Crystal record: Rb3NbSe4 (I-42m)

Rb3NbSe4 was modelled from Rb3VSe4 (I-42m; itself made from K3VSe4 by substitution) by replacing V by Nb.

We optimised the atoms and lattice with plane-wave PBE in GPAW, keeping the symmetry. For comparison we relaxed it with the machine-learned potential PET-OMat-S.

Computing times, on virtual CPUs of a shared server
Method | k-points | One run
PBE (GPAW) | 5×5×5 | 3.7 min on 2 CPUs
PET-OMat-S | n/a | under 1 s on 1 CPU
One run is the wall time to compute the 8-atom cell from scratch, at fixed geometry with those k-points, plus any analysis of its bands, orbitals and charges, which differs between methods.

A machine-learned potential finds that this structure, once disturbed, distorts and gains at least 64 meV per atom.

Property | PBE | PET-OMat-S
Band gap (eV) | 2.04 | n/a
Formation energy (eV/atom) | −1.064 | −1.050
Volume per atom (Å³) | 46.88 | 46.94

In PBE the gap is direct; the valence edge is mainly Se p; the conduction edge is mainly Nb d.

At 0 K, PET-OMat-S finds a vibration that is very soft or unstable.

data_Rb3NbSe4
_symmetry_space_group_name_H-M 'I-42m'
_symmetry_Int_Tables_number 121
_cell_length_a 7.381
_cell_length_b 7.381
_cell_length_c 13.766
_cell_angle_alpha 90
_cell_angle_beta 90
_cell_angle_gamma 90
loop_
_atom_site_label
_atom_site_fract_x
_atom_site_fract_y
_atom_site_fract_z
Nb1 0 0 0
Se1 0.3095 0.3095 0.4003
Rb1 0 0 0.5
Rb2 0 0.5 0.25

Rb has 4 Se at 3.39 to 3.51 Å; Nb has 4 Se at 2.42 Å.